Relaxed structures: Ba2Zn4Ga3Ge

One point defect at a time was put into Ba2Zn4Ga3Ge: Ga-on-Zn antisite (site 1 of 3); Ga vacancy (5-fold site); Ge-on-Ga antisite (5-fold site). The perfect cell has 30 atoms. Its lattice was held, and the atoms relaxed.

A neutral Ga-on-Zn antisite (site 1 of 3) in Ba2Zn4Ga3Ge (C222), 30-atom cell, relaxed in r2SCAN:
{"group": "C222", "cell": {"a": 6.344, "b": 19.025, "c": 10.899}, "sites": [["Ba", "4k", 0.25, 0.25, 0.2523], ["Ba", "8l", 0.2499, 0.0833, 0.7503], ["Ga", "2a", 0, 0, 0], ["Ga", "2c", 0, 0.5, 0.5], ["Ga", "4h", 0, 0.1659, 0.5], ["Ga", "4k", 0.25, 0.25, 0.8716], ["Ga", "8l", 0.2491, 0.4159, 0.1266], ["Ge", "2d", 0, 0, 0.5], ["Ge", "4h", 0, 0.3341, 0.5], ["Zn", "2b", 0, 0.5, 0], ["Zn", "4g", 0, 0.1691, 0], ["Zn", "4g", 0, 0.3321, 0], ["Zn", "4k", 0.25, 0.25, 0.6289], ["Zn", "8l", 0.25, 0.083, 0.3696]]}

A neutral Ga-on-Zn antisite (site 1 of 3) in Ba2Zn4Ga3Ge (C222), 30-atom cell, relaxed in PBEsol:
{"group": "C222", "cell": {"a": 6.274, "b": 18.807, "c": 10.779}, "sites": [["Ba", "4k", 0.25, 0.25, 0.2519], ["Ba", "8l", 0.2496, 0.0832, 0.7503], ["Ga", "2a", 0, 0, 0], ["Ga", "2c", 0, 0.5, 0.5], ["Ga", "4h", 0, 0.1661, 0.5], ["Ga", "4k", 0.25, 0.25, 0.8709], ["Ga", "8l", 0.2482, 0.4157, 0.1277], ["Ge", "2d", 0, 0, 0.5], ["Ge", "4h", 0, 0.3339, 0.5], ["Zn", "2b", 0, 0.5, 0], ["Zn", "4g", 0, 0.1687, 0], ["Zn", "4g", 0, 0.3322, 0], ["Zn", "4k", 0.25, 0.25, 0.6303], ["Zn", "8l", 0.2499, 0.4169, 0.3686]]}

A neutral Ga vacancy (5-fold site) in Ba2Zn4Ga3Ge (C222), 30-atom cell, relaxed in r2SCAN:
29
Lattice="4.4856 -4.4856 0 -4.4836 -8.9692 0 0 0 -10.8993" pbc="T T T"
Zn 0.04 -8.676 -10.764
Zn -1.957 -6.681 -10.766
Zn 1.958 -2.289 -10.766
Zn -0.039 -0.294 -10.764
Ga -2.241 -8.97 -9.609
Ga 2.244 -8.964 -9.537
Ga 2.243 -4.492 -9.537
Ba 0.002 -11.212 -8.279
Ba 0.057 -6.65 -8.087
Ba -0.055 -2.32 -8.087
Zn -2.241 -8.97 -6.988
Zn 2.184 -9.015 -6.815
Zn 2.302 -4.44 -6.815
Ga -2.292 -11.116 -5.463
Ge -4.386 -9.032 -5.483
Ge -0.096 -8.907 -5.483
Ga -2.191 -6.823 -5.463
Ga 2.243 -6.728 -5.434
Ge 0.001 -4.485 -5.422
Zn 0.002 -11.212 -4.312
Zn 0.024 -6.697 -4.031
Zn -0.023 -2.273 -4.031
Ba 2.169 -9.031 -2.745
Ba 2.318 -4.424 -2.745
Ba -2.241 -8.97 -2.604
Ga 0.089 -6.64 -1.466
Ga -0.088 -2.329 -1.466
Zn 2.243 -6.728 -0.02
Zn 0.001 -4.485 -0.027

A neutral Ga vacancy (5-fold site) in Ba2Zn4Ga3Ge (C222), 30-atom cell, relaxed in PBEsol:
29
Lattice="4.4361 -4.4361 0 -4.4313 -8.8674 0 0 0 -10.7787" pbc="T T T"
Zn 0.048 -8.675 -10.673
Zn -2.032 -6.598 -10.675
Zn 2.035 -2.271 -10.675
Zn -0.045 -0.194 -10.673
Ga -2.214 -8.868 -9.493
Ga 2.204 -4.458 -9.399
Ga -2.2 -4.411 -9.399
Ba 0.004 -11.086 -8.169
Ba 0.04 -6.596 -8.026
Ba -0.037 -2.273 -8.026
Zn -2.214 -8.868 -6.909
Zn 2.177 -8.903 -6.765
Zn 2.262 -4.402 -6.765
Ga -2.246 -11.013 -5.401
Ge -4.355 -8.911 -5.423
Ge -0.074 -8.825 -5.423
Ga -2.182 -6.724 -5.401
Ga 2.22 -6.653 -5.378
Ge 0.002 -4.434 -5.376
Zn 0.004 -11.086 -4.185
Zn 0.016 -6.63 -3.979
Zn -0.013 -2.239 -3.979
Ba 2.154 -8.923 -2.713
Ba 2.286 -4.382 -2.713
Ba -2.214 -8.868 -2.585
Ga 0.071 -6.586 -1.434
Ga -0.067 -2.283 -1.434
Zn 2.22 -6.653 -0.009
Zn 0.002 -4.434 -0.017

A neutral Ge-on-Ga antisite (5-fold site) in Ba2Zn4Ga3Ge (C222), 30-atom cell, relaxed in r2SCAN:
30
Lattice="4.4856 -4.4856 0 -4.4836 -8.9692 0 0 0 -10.8993" pbc="T T T"
Zn -2.196 -11.212 -10.896
Zn -2.287 -6.727 -10.896
Ga -2.241 -8.97 -9.528
Ga -2.228 -4.478 -9.527
Ga 2.229 -4.492 -9.527
Ba -0.006 -6.743 -8.195
Ba 0.007 -2.227 -8.195
Ba 0.002 -11.212 -8.135
Zn -2.241 -8.97 -6.866
Zn -2.228 -4.479 -6.874
Zn 2.23 -4.491 -6.874
Ga -2.211 -6.719 -5.455
Ga 2.212 -2.251 -5.455
Ge 0.011 -8.95 -5.445
Ga 2.243 -6.728 -5.44
Ge 0.001 -4.485 -5.441
Ge -0.01 -0.02 -5.445
Zn 0.002 -11.212 -4.076
Zn 0.005 -6.726 -4.01
Zn -0.003 -2.244 -4.01
Ba -2.241 -8.97 -2.726
Ba 2.237 -8.981 -2.714
Ba 2.25 -4.475 -2.714
Ge 0.002 -11.212 -1.433
Ga 0.001 -6.727 -1.35
Ga 0 -2.243 -1.35
Zn -0.002 -13.411 0.001
Zn 0.005 -9.013 0.001
Zn 2.243 -6.728 -0.004
Zn 0.001 -4.485 -0.007

A neutral Ge-on-Ga antisite (5-fold site) in Ba2Zn4Ga3Ge (C222), 30-atom cell, relaxed in PBEsol:
30
Lattice="4.4361 -4.4361 0 -4.4313 -8.8674 0 0 0 -10.7787" pbc="T T T"
Zn -2.176 -11.085 -10.777
Zn -2.252 -6.651 -10.777
Ga -2.214 -8.868 -9.413
Ga -2.204 -4.429 -9.412
Ga 2.208 -4.44 -9.412
Ba -0.004 -6.666 -8.104
Ba 0.007 -2.203 -8.104
Ba 0.004 -11.086 -8.05
Zn -2.214 -8.868 -6.804
Zn -2.204 -4.429 -6.81
Zn 2.207 -4.44 -6.81
Ge 0.011 -8.85 -5.386
Ga 2.22 -6.653 -5.382
Ga -2.188 -6.645 -5.395
Ge 0.002 -4.434 -5.38
Ga 2.192 -2.224 -5.395
Ge -0.007 -0.019 -5.386
Zn 0.004 -11.086 -4.015
Zn 0.006 -6.65 -3.953
Zn -0.003 -2.219 -3.953
Ba -2.214 -8.868 -2.692
Ba 2.214 -8.88 -2.684
Ba 2.225 -4.425 -2.684
Ge 0.004 -11.086 -1.419
Ga 0.001 -6.652 -1.348
Ga 0.002 -2.217 -1.348
Zn 0.002 -13.267 0
Zn 0.006 -8.905 0
Zn 2.22 -6.653 -0.004
Zn 0.002 -4.434 -0.006
